Relaxed structures: Mg2AsBr

In Mg2AsBr at 2 GPa, every Br atom was replaced by Cl or I. Each began in the structure of Mg2AsBr, and the atoms and the lattice relaxed at 2 GPa within its symmetry.

Mg2AsCl (R3m), at 2 GPa, relaxed in PBE (VASP):
{"group": "R3m", "cell": {"a": 4.351, "c": 18.523}, "sites": [["As", "3a", 0, 0, 0.863], ["Cl", "3a", 0, 0, 0.3723], ["Mg", "3a", 0, 0, 0.5187], ["Mg", "3a", 0, 0, 0.996]]}

Mg2AsI (R3m), at 2 GPa, relaxed in PBE (VASP):
{"group": "R3m", "cell": {"a": 4.394, "c": 21.676}, "sites": [["As", "3a", 0, 0, 0.8652], ["I", "3a", 0, 0, 0.3789], ["Mg", "3a", 0, 0, 0.527], ["Mg", "3a", 0, 0, 0.9789]]}
